Magnetic moments of DyV4Al8 (I4/mmm)

The starting structure is that of DyCr4Al8 (I4/mmm), with Cr replaced by V.

Method
VASP relaxed the atoms and the lattice in PBE, with PBE PAW potentials (Al, V_pv, Dy_3), a 520 eV cutoff, Gaussian smearing of 0.1 eV and 6×6×6 k-points along the computed cell's own vectors. The spins are collinear and spin–orbit coupling is left out, so no moment has an orbital part. An atom's moment is the part within a sphere round it, so the atoms' moments needn't add up to the cell's.

Computing times, on virtual CPUs of a shared Intel Xeon server
Method | k-points | Work | Runs | Total CPU time
PBE (VASP) | 6×6×6 | 1 cell of 13 atoms, relaxed | 6 | 3.2 h
A total includes any relaxation, mostly from another method's geometry, and further runs for band edges, spin states, other properties or references, whose cells and meshes can differ.

The 4f electrons of Dy are frozen in the core, as in Dy³⁺, so no computed moment includes theirs. By Hund's rules the free ion has 10 μB, from spin and orbit together, and a crystal's field can lower that. The PBE formation energy is against the pure elements, each relaxed by the same method, and has no fitted corrections. In a test on known compounds, such values lay typically 0.05 eV per atom from measured enthalpies, and over 0.18 in one case of ten. It doesn't show whether the crystal is stable against other compounds.

Structure
The crystal is tetragonal (I4/mmm). Its 13-atom cell in JSON:
{"lattice_angstrom": [[-4.5462, 4.5462, 2.614], [4.5462, -4.5462, 2.614], [4.5462, 4.5462, -2.614]], "species": ["Al", "Al", "Al", "Al", "Al", "Al", "Al", "Al", "V", "V", "V", "V", "Dy"], "fractional": [[0.2704, 0.5, 0.7704], [0.5, 0.7296, 0.2296], [0.6701, 0.0, 0.6701], [0.0, 0.3299, 0.3299], [0.0, 0.6701, 0.6701], [0.3299, 0.0, 0.3299], [0.7296, 0.5, 0.2296], [0.5, 0.2704, 0.7704], [0.0, 0.0, 0.5], [0.5, 0.5, 0.5], [0.5, 0.0, 0.0], [0.0, 0.5, 0.0], [0.0, 0.0, 0.0]]}

Spin moments in μB, without the 4f electrons of Dy, in the same order of atoms:
PBE: 0.00 0.00 0.00 0.00 0.00 0.00 0.00 0.00 0.00 0.00 0.00 0.00 0.00

Results
Property | Method and value
Net spin moment of the 13-atom cell, without the 4f electrons of Dy | PBE gives 0.00 μB
Formation energy | PBE gives −0.260 eV/atom
Volume | PBE gives 16.62 Å³ per atom

In PBE the state given has no atom with a moment of 0.1 μB or more, and no gap or one of under 0.1 eV. Its spins started with sizes of 2.5 μB on V. The crystal was first relaxed from a start with parallel spins, and two other patterns of signs were then tried at that geometry. Both ended with much the same moments as the first. An order that wasn't tried may lie lower. The relaxation kept the symmetry of the atoms and their starting spins. Any distortions of under 0.02 Å were then averaged out.